Relaxed structures: GaAl4P5

Hydrostatic pressure was applied to GaAl4P5. The atoms and the lattice relaxed at each pressure.

GaAl4P5 (Imm2), relaxed in WC (GPAW):
{"group": "Imm2", "cell": {"a": 3.874, "b": 19.356, "c": 5.47}, "sites": [["Al", "4d", 0, 0.1001, 0.0001], ["Al", "4d", 0, 0.3, 0.0002], ["Ga", "2b", 0, 0.5, 0.0001], ["P", "2a", 0, 0, 0.7522], ["P", "4d", 0, 0.2, 0.7497], ["P", "4d", 0, 0.3996, 0.7489]]}

GaAl4P5 (Imm2), relaxed in SCAN (VASP):
{"group": "Imm2", "cell": {"a": 3.866, "b": 19.313, "c": 5.46}, "sites": [["Al", "4d", 0, 0.1, 0.0001], ["Al", "4d", 0, 0.3001, 0.0001], ["Ga", "2b", 0, 0.5, 0.0003], ["P", "2a", 0, 0, 0.7506], ["P", "4d", 0, 0.2001, 0.7499], ["P", "4d", 0, 0.3999, 0.7495]]}

GaAl4P5 (Imm2), at 0.5 GPa, relaxed in PBEsol (VASP):
{"group": "Imm2", "cell": {"a": 3.86, "b": 19.286, "c": 5.451}, "sites": [["Al", "4d", 0, 0.0998, 0], ["Al", "4d", 0, 0.3002, 0.0001], ["Ga", "2b", 0, 0.5, 0.0002], ["P", "2a", 0, 0, 0.7489], ["P", "4d", 0, 0.2, 0.7503], ["P", "4d", 0, 0.4004, 0.75]]}

GaAl4P5 (Imm2), at 0.5 GPa, relaxed in PBE (CP2K):
{"group": "Imm2", "cell": {"a": 3.891, "b": 19.442, "c": 5.496}, "sites": [["Al", "4d", 0, 0.1001, 0.0001], ["Al", "4d", 0, 0.3, 0.0001], ["Ga", "2b", 0, 0.5, 0.0002], ["P", "2a", 0, 0, 0.752], ["P", "4d", 0, 0.2, 0.7497], ["P", "4d", 0, 0.3997, 0.7491]]}

GaAl4P5 (Imm2), at 1 GPa, relaxed in PBEsol (VASP):
{"group": "Imm2", "cell": {"a": 3.852, "b": 19.25, "c": 5.44}, "sites": [["Al", "4d", 0, 0.0998, 0], ["Al", "4d", 0, 0.3002, 0.0001], ["Ga", "2b", 0, 0.5, 0.0003], ["P", "2a", 0, 0, 0.7489], ["P", "4d", 0, 0.2, 0.7503], ["P", "4d", 0, 0.4004, 0.75]]}

GaAl4P5 (Imm2), at 1 GPa, relaxed in PBE (CP2K):
{"group": "Imm2", "cell": {"a": 3.884, "b": 19.404, "c": 5.485}, "sites": [["Al", "4d", 0, 0.1001, 0.9999], ["Al", "4d", 0, 0.3, 0.9999], ["Ga", "2b", 0, 0.5, 0.9998], ["P", "2a", 0, 0, 0.2481], ["P", "4d", 0, 0.2, 0.2503], ["P", "4d", 0, 0.3997, 0.2509]]}

GaAl4P5 (Imm2), at 1.5 GPa, relaxed in PBEsol (VASP):
{"group": "Imm2", "cell": {"a": 3.845, "b": 19.215, "c": 5.43}, "sites": [["Al", "4d", 0, 0.0998, 0], ["Al", "4d", 0, 0.3002, 0.0001], ["Ga", "2b", 0, 0.5, 0.0003], ["P", "2a", 0, 0, 0.7489], ["P", "4d", 0, 0.2, 0.7503], ["P", "4d", 0, 0.4004, 0.75]]}

GaAl4P5 (Imm2), at 1.5 GPa, relaxed in WC (GPAW):
{"group": "Imm2", "cell": {"a": 3.853, "b": 19.25, "c": 5.44}, "sites": [["Al", "4d", 0, 0.1001, 0.0001], ["Al", "4d", 0, 0.3, 0.0002], ["Ga", "2b", 0, 0.5, 0.0001], ["P", "2a", 0, 0, 0.7522], ["P", "4d", 0, 0.2001, 0.7497], ["P", "4d", 0, 0.3996, 0.7489]]}

GaAl4P5 (Imm2), at 1.5 GPa, relaxed in SCAN (VASP):
{"group": "Imm2", "cell": {"a": 3.845, "b": 19.217, "c": 5.43}, "sites": [["Al", "4d", 0, 0.1, 0], ["Al", "4d", 0, 0.3001, 0], ["Ga", "2b", 0, 0.5, 0.0005], ["P", "2a", 0, 0, 0.7506], ["P", "4d", 0, 0.2001, 0.7499], ["P", "4d", 0, 0.4, 0.7496]]}

GaAl4P5 (Imm2), at 1.5 GPa, relaxed in PBE (CP2K):
{"group": "Imm2", "cell": {"a": 3.876, "b": 19.367, "c": 5.474}, "sites": [["Al", "4d", 0, 0.1001, 0.0001], ["Al", "4d", 0, 0.3, 0.0001], ["Ga", "2b", 0, 0.5, 0.0002], ["P", "2a", 0, 0, 0.7519], ["P", "4d", 0, 0.2, 0.7497], ["P", "4d", 0, 0.3997, 0.7491]]}
